Computed properties of Cd4HgS2Se3 (Cm)

The starting structure is that of CdSe (F-43m), with 2/5 of the Se replaced by S and 1/5 of the Cd replaced by Hg in one ordered arrangement.

How was it computed?
We optimised the atoms and lattice with plane-wave r2SCAN in VASP, keeping the symmetry. We then ran the hybrid HSE06 (VASP) on the result. For comparison we relaxed it with PBEsol (VASP).

Computing times, on virtual CPUs of a shared Intel Xeon server
Method | k-points | One run
r2SCAN (VASP) | 6×6×6 | not given
r2SCAN (GPAW) | 6×6×6 | 21 min on 8 CPUs
PBEsol (VASP) | 6×6×6 | not given
TASK (VASP) | 6×6×6 | not given
HSE06 (VASP) | 3×3×3 | not given
M06-SX (VASP) | 3×3×3 | not given
One run is the wall time to compute the 10-atom cell from scratch, at fixed geometry with those k-points, plus any analysis of its bands, orbitals and charges, which differs between methods.

Spin-orbit coupling is left out of the properties listed below, though the crystal holds Hg. The formation energy's elemental references include the S8 molecule.

What does the calculation predict?
Property | r2SCAN | HSE06 | PBEsol
Band gap (eV) | 0.78 | 1.33 | 0.30
Formation energy (eV/atom) | −0.653 | n/a | −0.498
Volume per atom (Å³) | 27.62 | n/a | 26.95
Harmonic-mean electron mass (m_e) | 0.086 | n/a | 0.039
Harmonic-mean hole mass (m_e) | 0.22 | n/a | 0.11

In r2SCAN the gap is direct; the valence edge is mainly Se p and S p.

What is known of its stability?
At 0 K, the machine-learned potential PET-OMAD-S finds no imaginary vibration in a supercell of 80 atoms.

Where are the atoms?
Monoclinic, Cm (No. 8), with a = 22.217 Å, b = 4.279 Å, c = 6.038 Å, β = 105.8°
S 2a (0.8984, 0, 0.647), 2a (0.7020, 0, 0.454)
Se 2a (0.4998, 0, 0.251), 2a (0.3010, 0, 0.051), 2a (0.0991, 0, 0.848)
Cd 2a (0.9954, 0, 0.989), 2a (0.4004, 0, 0.414), 2a (0.8004, 0, 0.792), 2a (0.6043, 0, 0.595)
Hg 2a (0.1994, 0, 0.210)

Hg has 2 S at 2.59 and 2 Se at 2.66 to 2.68 Å.